Relaxed structures: Ga10P8SbAs

In Ga10P8SbAs, every Ga atom was replaced by Al or In. Each began in the structure of Ga10P8SbAs, and the atoms and the lattice relaxed within its symmetry.

Al10P8SbAs (Pm), held on the lattice of Ga10P8SbAs, relaxed in PBE (VASP):
{"group": "Pm", "cell": {"a": 6.853, "b": 3.961, "c": 16.335, "beta": 98.0}, "sites": [["Al", "1a", 0.2008, 0, 0.5988], ["Al", "1a", 0.4176, 0, 0.2089], ["Al", "1a", 0.5965, 0, 0.7959], ["Al", "1a", 0.8017, 0, 0.4074], ["Al", "1a", 0.9945, 0, 0.9851], ["Al", "1b", 0.1001, 0.5, 0.7939], ["Al", "1b", 0.3023, 0.5, 0.403], ["Al", "1b", 0.4987, 0.5, 0.994], ["Al", "1b", 0.6994, 0.5, 0.6013], ["Al", "1b", 0.8885, 0.5, 0.2129], ["As", "1b", 0.5484, 0.5, 0.149], ["P", "1a", 0.2494, 0, 0.7461], ["P", "1a", 0.4554, 0, 0.3563], ["P", "1a", 0.6445, 0, 0.9438], ["P", "1a", 0.8507, 0, 0.5545], ["P", "1b", 0.1507, 0.5, 0.9413], ["P", "1b", 0.3513, 0.5, 0.551], ["P", "1b", 0.749, 0.5, 0.7491], ["P", "1b", 0.9506, 0.5, 0.3597], ["Sb", "1a", 0.0498, 0, 0.148]]}
